Relaxed structures: Cd2Re2O7

In Cd2Re2O7, every Cd atom was replaced by Mg, Mn, Zn or Hg. Each began in the structure of Cd2Re2O7, and the atoms and the lattice relaxed within its symmetry.

Cd2Re2O7 (Fd-3m), spin-polarized, relaxed in PBEsol (VASP):
{"group": "Fd-3m", "origin": 2, "cell": {"a": 10.266}, "sites": [["Cd", "16d", 0, 0, 0.5], ["O", "8b", 0.125, 0.125, 0.625], ["O", "48f", 0.0654, 0.375, 0.375], ["Re", "16c", 0, 0, 0]]}
